Relaxed structures: SnGeSeTe

One point defect at a time was put into SnGeSeTe: Sn-on-Ge antisite; Sn vacancy. The perfect cell has 28 atoms. Its lattice was held, and the atoms relaxed.

A neutral Sn-on-Ge antisite in SnGeSeTe (R3m), 28-atom cell, relaxed in PBEsol (VASP):
{"group": "R3", "cell": {"a": 11.063, "c": 20.893}, "sites": [["Ge", "9b", 0.0456, 0.2359, 0.809], ["Ge", "9b", 0.1426, 0.7124, 0.1424], ["Se", "3a", 0, 0, 0.3936], ["Se", "9b", 0.0523, 0.2465, 0.0589], ["Se", "9b", 0.1426, 0.7134, 0.3937], ["Sn", "3a", 0, 0, 0.1387], ["Sn", "3a", 0, 0, 0.6532], ["Sn", "9b", 0.0507, 0.2373, 0.3187], ["Sn", "9b", 0.1442, 0.7173, 0.653], ["Te", "3a", 0, 0, 0.883], ["Te", "9b", 0.0461, 0.2375, 0.5497], ["Te", "9b", 0.1363, 0.7176, 0.885]]}

A neutral Sn vacancy in SnGeSeTe (R3m), 28-atom cell, relaxed in PBEsol (VASP):
{"group": "R3", "cell": {"a": 11.063, "c": 20.893}, "sites": [["Ge", "3a", 0, 0, 0.7135], ["Ge", "9b", 0.0327, 0.2365, 0.3825], ["Ge", "9b", 0.1287, 0.7019, 0.7095], ["Se", "3a", 0, 0, 0.9649], ["Se", "9b", 0.0472, 0.2418, 0.6312], ["Se", "9b", 0.1331, 0.717, 0.9668], ["Sn", "9b", 0.0533, 0.2409, 0.8904], ["Sn", "9b", 0.1442, 0.7206, 0.2233], ["Te", "3a", 0, 0, 0.456], ["Te", "9b", 0.0493, 0.2355, 0.1237], ["Te", "9b", 0.1451, 0.7189, 0.4529]]}
